Monoclinic Ti3Cr9Si4 from first principles

The starting structure is Materials Project mp-1217202.

VASP relaxed the atoms and the lattice in PBE, with PBE PAW potentials (Si, Ti_pv, Cr_pv), a 520 eV cutoff, Gaussian smearing of 0.1 eV and 6×6×3 k-points along the computed cell's own vectors. The spins are collinear and spin–orbit coupling is left out, so no moment has an orbital part. An atom's moment is the part within a sphere round it, so the atoms' moments needn't add up to the cell's.

Computing times, on virtual CPUs of a shared server
Method | k-points | Work | Runs | Total CPU time
PBE (VASP) | 6×6×3 | 1 cell of 16 atoms, relaxed | 5 | 3.7 h
A total includes any relaxation, mostly from another method's geometry, and further runs for band edges, spin states, other properties or references, whose cells and meshes can differ.

The PBE formation energy is against the pure elements, each relaxed by the same method, and has no fitted corrections. In a test on known compounds, such values lay typically 0.05 eV per atom from measured enthalpies, and over 0.18 in one case of ten. It doesn't show whether the crystal is stable against other compounds.

The crystal is monoclinic (Pm). Its 16-atom cell in POSCAR format:
Ti3Cr9Si4
1.0
4.6211 0 -0.0004
0 4.6348 0
-0.0024 0 9.2175
Si Ti Cr
4 3 9
Direct
0.4973 0.5 0.252
0.4988 0.5 0.7437
0.003 0 0.0028
0.0006 0 0.5022
0.5014 0 0.3772
0.4961 0 0.8716
0.7503 0.5 0.0011
0.7566 0.5 0.5005
0.0012 0.748 0.253
0.0005 0.7476 0.7456
0.4969 0 0.1273
0.502 0 0.6232
0.2484 0.5 0.0009
0.2453 0.5 0.5003
0.0012 0.252 0.253
0.0005 0.2524 0.7456

Spin moments in μB, in the same order of atoms:
PBE: 0.00 0.00 0.00 0.00 0.00 0.00 0.00 0.00 0.00 0.00 0.00 0.00 0.00 0.00 0.00 0.00

Property | Method and value
Net spin moment of the 16-atom cell | PBE gives 0.00 μB
Formation energy | PBE gives −0.368 eV/atom
Volume | PBE gives 12.34 Å³ per atom

In PBE the state given has no atom with a moment of 0.1 μB or more, and no gap or one of under 0.1 eV. Its spins started with sizes of 3 μB on Cr. The crystal was first relaxed from a start with parallel spins, and two other patterns of signs were then tried at that geometry. Both ended with much the same moments as the first. An order that wasn't tried may lie lower. The relaxation kept the symmetry of the atoms and their starting spins. Any distortions of under 0.02 Å were then averaged out.